Relaxed structures: ScP

In ScP, every P atom was replaced by N, As or Sb. Each began in the structure of ScP, and the atoms and the lattice relaxed within its symmetry.

ScAs (Fm-3m), held on the lattice of ScP, relaxed in PBE (GPAW):
{"group": "Fm-3m", "cell": {"a": 5.311}, "sites": [["As", "4a", 0, 0, 0], ["Sc", "4b", 0, 0, 0.5]]}
